Relaxed structures: Ru

One point defect at a time was put into pure Ru: Ru vacancy; Ru interstitial; H interstitial. The perfect cell has 36 atoms. Its lattice was held, and the atoms relaxed.

A neutral Ru interstitial in Ru (P63/mmc), 36-atom cell, relaxed in r2SCAN (VASP):
{"group": "P-3m1", "cell": {"a": 8.12, "c": 8.544}, "sites": [["Ru", "1a", 0, 0, 0], ["Ru", "6i", 0.1086, 0.5543, 0.3705], ["Ru", "6i", 0.1126, 0.2252, 0.3771], ["Ru", "6i", 0.1138, 0.5569, 0.8771], ["Ru", "6i", 0.1305, 0.2609, 0.846], ["Ru", "6i", 0.2211, 0.4421, 0.1253], ["Ru", "6i", 0.227, 0.454, 0.6096]]}
